Relaxed structures: NiAsS

Films of NiAsS with (100) faces were cut to different thicknesses. Each has the bulk's composition, and bare surfaces. The in-plane lattice was held at the bulk's, and all atoms relaxed.

The (100) surface of NiAsS (Pca21), 5.6 Å film, relaxed in r2SCAN:
12
Lattice="5.6773 0 0 0 5.6671 0 0 0 17.174" pbc="T T F"
As 3.47 4.906 6.546
S 0.701 3.555 6.568
Ni 4.363 2.888 7.333
Ni 1.398 5.593 7.312
S 4.952 0.695 7.55
As 2.15 2.182 7.694
As 2.15 5.016 9.48
S 4.952 3.528 9.624
Ni 4.363 0.054 9.841
Ni 1.398 2.759 9.862
S 0.701 0.721 10.606
As 3.47 2.072 10.628

The (100) surface of NiAsS (Pca21), 5.6 Å film, relaxed in PBEsol:
12
Lattice="5.6133 0 0 0 5.6023 0 0 0 17.174" pbc="T T F"
S 0.682 3.536 6.57
As 3.421 4.829 6.571
Ni 1.365 5.534 7.316
Ni 4.337 2.847 7.381
S 4.903 0.695 7.595
As 2.133 2.149 7.71
As 2.133 4.95 9.464
S 4.903 3.496 9.579
Ni 4.337 0.046 9.793
Ni 1.365 2.733 9.858
S 0.682 0.735 10.604
As 3.421 2.028 10.603

The (100) surface of NiAsS (Pca21), 8.4 Å film, relaxed in r2SCAN:
18
Lattice="5.6773 0 0 0 5.6671 0 0 0 19.9791" pbc="T T F"
S 0.519 3.567 6.52
As 3.311 4.911 6.504
Ni 1.225 5.601 7.27
Ni 4.178 2.897 7.352
As 1.958 2.201 7.639
S 4.766 0.67 7.659
As 2.119 4.975 9.342
S 4.914 3.499 9.417
Ni 1.36 2.822 10
Ni 4.318 5.656 9.979
S 0.763 0.665 10.562
As 3.558 2.142 10.637
S 0.911 3.503 12.32
As 3.72 5.035 12.34
Ni 1.5 0.063 12.627
Ni 4.452 2.768 12.709
S 5.158 0.734 13.459
As 2.366 2.077 13.475

The (100) surface of NiAsS (Pca21), 8.4 Å film, relaxed in PBEsol:
18
Lattice="5.6133 0 0 0 5.6023 0 0 0 19.9791" pbc="T T F"
As 3.229 4.834 6.544
S 0.465 3.547 6.554
Ni 1.159 5.543 7.298
Ni 4.115 2.851 7.413
S 4.688 0.674 7.71
As 1.906 2.166 7.683
As 2.113 4.904 9.33
S 4.865 3.476 9.422
Ni 1.324 2.792 10.013
Ni 4.289 5.594 9.966
S 0.748 0.675 10.557
As 3.5 2.103 10.649
S 0.925 3.475 12.269
As 3.708 4.967 12.296
Ni 1.499 0.049 12.566
Ni 4.455 2.742 12.682
S 5.149 0.746 13.425
As 2.384 2.033 13.435
